Relaxed structures: Y2Ir3GaSi4

In Y2Ir3GaSi4, one Si atom in 12 (site 3 of 3) was replaced by Al, Sn or Pb. All runs used one cell of 30 atoms, in which the atoms and the lattice relaxed.

Y2Ir3GaSi4 (C222), relaxed in r2SCAN:
{"group": "C222", "cell": {"a": 5.765, "b": 5.782, "c": 10.101}, "sites": [["Ga", "2b", 0, 0.5, 0], ["Ir", "2a", 0, 0, 0], ["Ir", "4k", 0.25, 0.25, 0.6246], ["Si", "2c", 0, 0.5, 0.5], ["Si", "2d", 0, 0, 0.5], ["Si", "4k", 0.25, 0.25, 0.8564], ["Y", "4k", 0.25, 0.25, 0.2558]]}

Y2Ir3GaSi4 (C222), relaxed in PBEsol:
{"group": "C222", "cell": {"a": 5.736, "b": 5.752, "c": 10.066}, "sites": [["Ga", "2b", 0, 0.5, 0], ["Ir", "2a", 0, 0, 0], ["Ir", "4k", 0.25, 0.25, 0.6247], ["Si", "2c", 0, 0.5, 0.5], ["Si", "2d", 0, 0, 0.5], ["Si", "4k", 0.25, 0.25, 0.8563], ["Y", "4k", 0.25, 0.25, 0.2554]]}

Y2Ir3GaSi4 (C222), relaxed in HSE06:
{"group": "C222", "cell": {"a": 5.747, "b": 5.775, "c": 10.083}, "sites": [["Ga", "2b", 0, 0.5, 0], ["Ir", "2a", 0, 0, 0], ["Ir", "4k", 0.25, 0.25, 0.6238], ["Si", "2c", 0, 0.5, 0.5], ["Si", "2d", 0, 0, 0.5], ["Si", "4k", 0.25, 0.25, 0.8551], ["Y", "4k", 0.25, 0.25, 0.2569]]}

Y2Ir3GaSi4 (C222), relaxed in HSE12:
{"group": "C222", "cell": {"a": 5.736, "b": 5.769, "c": 10.073}, "sites": [["Ga", "2b", 0, 0.5, 0], ["Ir", "2a", 0, 0, 0], ["Ir", "4k", 0.25, 0.25, 0.6237], ["Si", "2c", 0, 0.5, 0.5], ["Si", "2d", 0, 0, 0.5], ["Si", "4k", 0.25, 0.25, 0.855], ["Y", "4k", 0.25, 0.25, 0.2571]]}

Al substituting for Si (site 3 of 3) in Y2Ir3GaSi4 (C222), 1 in 12, relaxed in r2SCAN:
30
Lattice="-4.069 4.0628 0 -4.2244 -8.2812 0 0 0 10.0279" pbc="T T T"
Ir -4.049 -3.926 0.045
Ga -6.05 -2.01 0
Ir -0.124 -0.241 0.045
Ir -4.121 -0.052 0.001
Ga -2.191 1.906 0
Si -6.233 -4.192 1.29
Si -6.133 -0.056 1.498
Si -2.108 -0.047 1.498
Y -4.199 -6.224 2.442
Y -4.171 -2.123 2.623
Y -4.071 2.019 2.623
Ir -6.233 -4.192 3.667
Ir -2.138 -4.166 3.824
Ir -2.034 0 3.824
Si -6.21 -6.183 5.007
Si -8.219 -4.17 5.003
Si -4.247 -4.215 5.003
Si -6.256 -2.202 5.007
Si -2.086 -2.083 5.01
Si -4.121 -0.052 5.01
Ir -4.164 -2.125 6.203
Ir -4.077 2.022 6.203
Ir -4.199 -6.224 6.302
Y -2.15 -4.168 7.419
Y -2.023 0.001 7.419
Y -6.233 -4.192 7.543
Si -4.111 -2.03 8.522
Si -4.131 1.927 8.522
Al -4.199 -6.224 8.785
Ga -2.086 -2.083 10.027

Al substituting for Si (site 3 of 3) in Y2Ir3GaSi4 (C222), 1 in 12, relaxed in PBEsol:
30
Lattice="-4.0568 4.0525 0 -4.1817 -8.2302 0 0 0 9.9975" pbc="T T T"
Ir -4.025 -3.905 0.046
Ga -6.024 -1.998 0.003
Ir -4.098 -0.042 0.001
Ga -2.173 1.915 0.003
Ir -4.172 3.822 0.046
Si -6.189 -4.157 1.299
Si -6.1 -0.043 1.49
Si -2.096 -0.041 1.49
Y -4.161 -6.183 2.446
Y -4.139 -2.098 2.612
Y -4.058 2.014 2.612
Ir -6.189 -4.157 3.663
Ir -2.116 -4.138 3.806
Ir -2.025 0.002 3.806
Si -6.167 -6.147 4.991
Si -4.203 -4.178 4.989
Si -8.176 -4.136 4.989
Si -6.212 -2.167 4.991
Si -2.07 -2.068 4.994
Si -4.098 -0.042 4.993
Ir -4.137 -2.104 6.189
Ir -4.06 2.02 6.189
Ir -4.161 -6.183 6.282
Y -2.122 -4.135 7.397
Y -2.018 -0.001 7.397
Y -6.189 -4.157 7.501
Si -4.085 -2.012 8.499
Si -4.112 1.929 8.499
Al -4.161 -6.183 8.749
Ga -2.07 -2.068 9.994

Al substituting for Si (site 3 of 3) in Y2Ir3GaSi4 (C222), 1 in 12, relaxed in HSE06:
30
Lattice="-4.0425 4.0299 0 -4.2695 -8.287 0 0 0 10.0001" pbc="T T T"
Ir -4.045 -3.923 0.041
Ga -2.097 -2.091 0.002
Ga -6.044 -2.015 0
Ir -0.149 -0.258 0.041
Ir -4.118 -0.076 0.002
Ga -2.193 1.864 0
Si -6.253 -4.219 1.265
Si -6.125 -0.088 1.52
Si -2.111 -0.063 1.52
Y -4.232 -6.234 2.433
Y -4.185 -2.15 2.629
Y -4.051 1.999 2.629
Ir -6.253 -4.219 3.642
Ir -2.161 -4.175 3.836
Ir -2.032 -0.006 3.836
Si -6.231 -6.189 4.994
Si -8.222 -4.195 4.985
Si -4.284 -4.243 4.985
Si -6.275 -2.249 4.994
Si -2.097 -2.091 4.997
Si -4.118 -0.076 5
Ir -4.176 -2.152 6.169
Ir -4.06 2 6.169
Ir -4.232 -6.234 6.29
Y -2.177 -4.177 7.383
Y -2.016 -0.004 7.383
Y -6.253 -4.219 7.525
Si -4.122 -2.044 8.48
Si -4.115 1.892 8.48
Al -4.232 -6.234 8.77

Sn substituting for Si (site 3 of 3) in Y2Ir3GaSi4 (C222), 1 in 12, relaxed in r2SCAN:
30
Lattice="-4.112 4.1581 0 -4.1493 -8.3536 0 0 0 10.054" pbc="T T T"
Ir -4.044 -3.828 0.085
Ga -5.912 -1.999 0.099
Ga -2.337 1.974 0.099
Ir -4.205 3.803 0.085
Si -6.199 -4.189 1.352
Si -6.154 0.005 1.486
Si -2.095 -0.03 1.486
Y -4.143 -6.268 2.486
Y -4.15 -2.097 2.66
Y -4.099 2.072 2.66
Ir -6.199 -4.189 3.716
Ir -2.092 -4.176 3.816
Ir -2.045 -0.007 3.816
Si -6.172 -6.241 4.976
Si -8.216 -4.17 5.01
Si -4.182 -4.208 5.01
Si -6.226 -2.137 4.976
Si -2.068 -2.092 5.019
Si -4.124 -0.012 5.027
Ir -4.143 -6.268 6.218
Ir -4.156 -2.108 6.209
Ir -4.093 2.083 6.209
Y -2.098 -4.173 7.414
Y -2.039 -0.01 7.414
Y -6.199 -4.189 7.491
Si -4.082 -2.001 8.517
Si -4.167 1.976 8.517
Sn -4.143 -6.268 8.851
Ga -2.068 -2.092 10.035
Ir -4.124 -0.012 10.016

Sn substituting for Si (site 3 of 3) in Y2Ir3GaSi4 (C222), 1 in 12, relaxed in PBEsol:
30
Lattice="-4.081 4.135 0 -4.1331 -8.3222 0 0 0 10.0153" pbc="T T T"
Ir -4.023 -3.826 0.083
Ga -5.887 -1.992 0.104
Ga -2.31 1.957 0.104
Ir -4.174 3.791 0.083
Si -6.165 -4.179 1.336
Si -6.111 0.004 1.487
Si -2.085 -0.039 1.487
Y -4.124 -6.246 2.475
Y -4.126 -2.091 2.645
Y -4.071 2.056 2.645
Ir -6.165 -4.179 3.69
Ir -2.085 -4.16 3.805
Ir -2.031 -0.01 3.805
Si -6.138 -6.22 4.95
Si -6.192 -2.137 4.95
Si -8.166 -4.162 4.992
Si -4.164 -4.195 4.992
Si -2.058 -2.085 5.002
Si -4.098 -0.017 5.011
Ir -4.124 -6.246 6.201
Ir -4.138 -2.105 6.185
Ir -4.059 2.07 6.185
Y -2.089 -4.153 7.386
Y -2.026 -0.017 7.386
Y -6.165 -4.179 7.46
Si -4.058 -1.996 8.484
Si -4.139 1.962 8.484
Sn -4.124 -6.246 8.815
Ga -2.058 -2.085 10
Ir -4.098 -0.017 9.984

Sn substituting for Si (site 3 of 3) in Y2Ir3GaSi4 (C222), 1 in 12, relaxed in HSE06:
30
Lattice="-4.0927 4.14 0 -4.1527 -8.3401 0 0 0 10.0413" pbc="T T T"
Ir -4.028 -3.828 0.078
Ga -5.9 -1.999 0.096
Ga -2.325 1.959 0.096
Ir -4.197 3.788 0.078
Si -6.189 -4.19 1.351
Si -6.138 -0.008 1.502
Si -2.088 -0.032 1.502
Y -4.143 -6.26 2.496
Y -4.147 -2.102 2.664
Y -4.078 2.062 2.664
Ir -6.189 -4.19 3.712
Ir -2.095 -4.17 3.822
Ir -2.038 -0.01 3.822
Si -6.166 -6.234 4.968
Si -8.196 -4.175 5.005
Si -4.182 -4.205 5.005
Si -6.212 -2.146 4.968
Si -2.066 -2.09 5.013
Si -4.113 -0.02 5.021
Ir -4.143 -6.26 6.204
Ir -4.148 -2.109 6.196
Ir -4.077 2.069 6.196
Y -2.101 -4.171 7.396
Y -2.031 -0.009 7.396
Y -6.189 -4.19 7.474
Si -4.077 -2.004 8.496
Si -4.148 1.964 8.496
Sn -4.143 -6.26 8.83
Ga -2.066 -2.09 10.029
Ir -4.113 -0.02 10.004

Pb substituting for Si (site 3 of 3) in Y2Ir3GaSi4 (C222), 1 in 12, relaxed in r2SCAN:
30
Lattice="-4.1442 4.2024 0 -4.1163 -8.378 0 0 0 10.0525" pbc="T T T"
Ir -4.047 -3.773 0.113
Ga -5.888 -1.976 0.132
Ga -2.382 1.994 0.132
Ir -4.223 3.791 0.113
Si -6.193 -4.18 1.359
Si -6.18 0.036 1.481
Si -2.09 -0.018 1.481
Y -4.121 -6.281 2.504
Y -4.139 -2.075 2.671
Y -4.13 2.093 2.671
Ir -6.193 -4.18 3.721
Ir -2.069 -4.181 3.815
Ir -2.057 -0.003 3.815
Si -6.175 -6.251 4.959
Si -8.222 -4.173 5
Si -4.164 -4.187 5
Si -6.212 -2.11 4.959
Si -2.063 -2.092 5.023
Si -4.135 0.009 5.034
Ir -4.121 -6.281 6.146
Ir -4.156 -2.095 6.212
Ir -4.114 2.113 6.212
Y -2.078 -4.176 7.401
Y -2.047 -0.008 7.401
Y -6.193 -4.18 7.46
Si -4.083 -1.979 8.516
Si -4.187 1.997 8.516
Pb -4.121 -6.281 8.855
Ga -2.063 -2.092 10.026
Ir -4.135 0.009 10.005

Pb substituting for Si (site 3 of 3) in Y2Ir3GaSi4 (C222), 1 in 12, relaxed in PBEsol:
30
Lattice="-4.1083 4.1749 0 -4.1078 -8.3499 0 0 0 10.0133" pbc="T T T"
Ir -4.028 -3.779 0.108
Ga -5.863 -1.974 0.139
Ga -2.353 1.974 0.139
Ir -4.188 3.779 0.108
Si -6.162 -4.175 1.342
Si -6.136 0.033 1.482
Si -2.081 -0.033 1.482
Y -4.108 -6.262 2.49
Y -4.118 -2.073 2.657
Y -4.098 2.073 2.657
Ir -6.162 -4.175 3.694
Ir -2.066 -4.167 3.804
Ir -2.042 -0.008 3.804
Si -6.142 -6.234 4.932
Si -6.182 -2.116 4.932
Si -8.174 -4.169 4.982
Si -4.15 -4.181 4.982
Si -2.054 -2.087 5.005
Si -4.108 0 5.018
Ir -4.108 -6.262 6.134
Ir -4.14 -2.097 6.186
Ir -4.077 2.097 6.186
Y -6.162 -4.175 7.427
Y -2.073 -4.156 7.374
Y -2.035 -0.019 7.374
Si -4.061 -1.98 8.483
Si -4.155 1.98 8.483
Pb -4.108 -6.262 8.82
Ga -2.054 -2.087 9.99
Ir -4.108 0 9.974

Pb substituting for Si (site 3 of 3) in Y2Ir3GaSi4 (C222), 1 in 12, relaxed in HSE06:
30
Lattice="-4.1283 4.1881 0 -4.1108 -8.3596 0 0 0 10.0393" pbc="T T T"
Ir -4.031 -3.77 0.103
Ga -5.876 -1.973 0.128
Ga -2.369 1.984 0.128
Ir -4.214 3.781 0.103
Si -6.178 -4.174 1.362
Si -6.165 0.029 1.493
Si -2.08 -0.018 1.493
Y -4.114 -6.268 2.512
Y -4.134 -2.073 2.672
Y -4.111 2.085 2.672
Ir -6.178 -4.174 3.72
Ir -2.067 -4.173 3.819
Ir -2.049 -0.004 3.819
Si -6.161 -6.238 4.951
Si -8.199 -4.169 4.995
Si -4.157 -4.179 4.995
Si -6.195 -2.111 4.951
Si -2.058 -2.089 5.017
Si -4.122 0.006 5.028
Ir -4.114 -6.268 6.134
Ir -4.146 -2.092 6.2
Ir -4.099 2.103 6.2
Y -6.178 -4.174 7.446
Y -2.076 -4.171 7.385
Y -2.04 -0.006 7.385
Si -4.075 -1.977 8.496
Si -4.17 1.988 8.496
Pb -4.114 -6.268 8.834
Ga -2.058 -2.089 10.022
Ir -4.122 0.006 9.99

Pb substituting for Si (site 3 of 3) in Y2Ir3GaSi4 (C222), 1 in 12, relaxed in HSE12:
30
Lattice="-4.1195 4.1802 0 -4.1065 -8.3482 0 0 0 10.0301" pbc="T T T"
Ir -4.021 -3.765 0.099
Ga -5.866 -1.971 0.128
Ga -2.365 1.979 0.128
Ir -4.21 3.773 0.099
Si -6.168 -4.17 1.359
Si -6.154 0.024 1.495
Si -2.076 -0.016 1.495
Y -4.109 -6.26 2.509
Y -4.13 -2.073 2.671
Y -4.1 2.081 2.671
Ir -6.168 -4.17 3.715
Ir -2.067 -4.168 3.817
Ir -2.044 -0.004 3.817
Si -6.152 -6.228 4.946
Si -6.185 -2.112 4.946
Si -8.183 -4.166 4.992
Si -4.154 -4.174 4.992
Si -2.055 -2.086 5.012
Si -4.115 0.004 5.023
Ir -4.109 -6.26 6.129
Ir -4.14 -2.09 6.195
Ir -4.091 2.098 6.195
Y -6.168 -4.17 7.442
Y -2.076 -4.169 7.376
Y -2.035 -0.004 7.376
Si -4.072 -1.975 8.487
Si -4.159 1.983 8.487
Pb -4.109 -6.26 8.826
Ga -2.055 -2.086 10.016
Ir -4.115 0.004 9.98
